Relaxed structures: KLiNb2O6

In KLiNb2O6, every Nb atom was replaced by Ta or Bi. Each began in the structure of KLiNb2O6, and the atoms and the lattice relaxed within its symmetry.

KLiTa2O6 (R3m), unstable to distortion according to a learned potential, relaxed in PBE:
{"group": "R3m", "cell": {"a": 5.785, "c": 17.483}, "sites": [["K", "3a", 0, 0, 0.7315], ["Li", "3a", 0, 0, 0.9528], ["O", "9b", 0.0104, 0.5052, 0.255], ["O", "9b", 0.0114, 0.5057, 0.7888], ["Ta", "3a", 0, 0, 0.17], ["Ta", "3a", 0, 0, 0.5377]]}

KLiBi2O6 (R3m), unstable to distortion according to a learned potential, relaxed in PBE:
{"group": "R3m", "cell": {"a": 5.919, "c": 15.755}, "sites": [["Bi", "3a", 0, 0, 0.2001], ["Bi", "3a", 0, 0, 0.5091], ["K", "3a", 0, 0, 0.7396], ["Li", "3a", 0, 0, 0.987], ["O", "9b", 0.0021, 0.501, 0.2559], ["O", "9b", 0.0204, 0.5102, 0.7733]]}

KLiBi2O6 (R3m), held on the lattice of KLiNb2O6, relaxed in r2SCAN (doubtful):
{"group": "R3m", "cell": {"a": 5.759, "c": 16.249}, "sites": [["Bi", "3a", 0, 0, 0.4912], ["Bi", "3a", 0, 0, 0.8006], ["K", "3a", 0, 0, 0.2657], ["Li", "3a", 0, 0, 0.009], ["O", "9b", 0.1667, 0.3334, 0.0785], ["O", "9b", 0.1765, 0.3531, 0.5582]]}

KLiBi2O6 (R3m), held on the lattice of KLiNb2O6, relaxed in PBE:
{"group": "R3m", "cell": {"a": 5.83, "c": 17.438}, "sites": [["Bi", "3a", 0, 0, 0.4869], ["Bi", "3a", 0, 0, 0.8027], ["K", "3a", 0, 0, 0.2717], ["Li", "3a", 0, 0, 0.0268], ["O", "9b", 0.1694, 0.3388, 0.0774], ["O", "9b", 0.1744, 0.3488, 0.552]]}
